Relaxed structures: ScTl5S4

Sheets with different numbers of (100) layers were taken from layered ScTl5S4, stacked as in the bulk. Indices refer to the conventional cell of the ordered crystal (C2/m). Each sheet stands free in vacuum, and its atoms and in-plane lattice relaxed.

ScTl5S4 (C2/m), relaxed in rVV10:
{"group": "C2/m", "cell": {"a": 17.984, "b": 3.969, "c": 8.307, "beta": 108.12}, "sites": [["S", "4i", 0.0195, 0.5, 0.7209], ["S", "4i", 0.1521, 0, 0.5412], ["Sc", "2c", 0, 0, 0.5], ["Tl", "2a", 0, 0, 0], ["Tl", "4i", 0.1586, 0.5, 0.2951], ["Tl", "4i", 0.1863, 0.5, 0.8178]]}

A sheet of ScTl5S4 (C2/m), 1 layer, relaxed in r2SCAN+rVV10:
10
Lattice="3.8768 0 0 0 8.2933 0 0 0 19.369" pbc="T T F"
Tl 1.938 5.759 6.501
Tl 1.938 1.704 7.126
S 0 3.72 7.101
S 1.938 5.883 9.374
Tl 0 0 9.684
Sc 0 4.147 9.684
S 1.938 2.41 9.995
Tl 1.938 6.589 12.243
S 0 4.573 12.268
Tl 1.938 2.534 12.868

A sheet of ScTl5S4 (C2/m), 1 layer, relaxed in rVV10:
10
Lattice="3.9507 0 0 0 8.3109 0 0 0 19.369" pbc="T T F"
Tl 1.975 5.851 6.475
Tl 1.975 1.72 7.024
S 0 3.778 7.068
S 1.975 5.899 9.408
Tl 0 0 9.684
Sc 0 4.155 9.684
S 1.975 2.412 9.961
S 0 4.533 12.301
Tl 1.975 6.591 12.345
Tl 1.975 2.46 12.894

A sheet of ScTl5S4 (C2/m), 2 layers, relaxed in r2SCAN+rVV10:
20
Lattice="3.8857 0 0 0 8.0581 0 0 0 27.9151" pbc="T T F"
Tl 1.943 6.123 6.472
Tl 1.943 1.987 6.97
S 0 4.068 6.985
S 1.943 6.193 9.366
Sc 0 4.425 9.493
S 1.943 2.676 9.789
Tl 0 0.295 10.317
S 0 4.629 12.199
Tl 1.943 6.609 12.576
Tl 1.943 2.558 12.66
Tl 0 0.154 15.255
Tl 0 4.161 15.339
S 1.943 6.141 15.716
Tl 1.943 2.417 17.598
S 0 0.036 18.126
Sc 1.943 6.345 18.422
S 0 4.577 18.549
Tl 0 0.725 20.945
S 1.943 6.703 20.93
Tl 0 4.647 21.443

A sheet of ScTl5S4 (C2/m), 2 layers, relaxed in rVV10:
20
Lattice="3.9597 0 0 0 8.1069 0 0 0 27.9151" pbc="T T F"
Tl 1.98 6.162 6.37
Tl 1.98 1.952 6.838
S 0 4.068 6.882
S 1.98 6.178 9.305
Sc 0 4.41 9.413
S 1.98 2.654 9.711
Tl 0 0.27 10.237
S 0 4.609 12.151
Tl 1.98 2.518 12.648
Tl 1.98 6.627 12.565
Tl 0 0.211 15.267
Tl 0 4.209 15.35
S 1.98 6.227 15.764
Tl 1.98 2.459 17.678
S 0 0.075 18.204
Sc 1.98 6.426 18.502
S 0 4.657 18.61
S 1.98 6.767 21.033
Tl 0 0.777 21.077
Tl 0 4.673 21.545
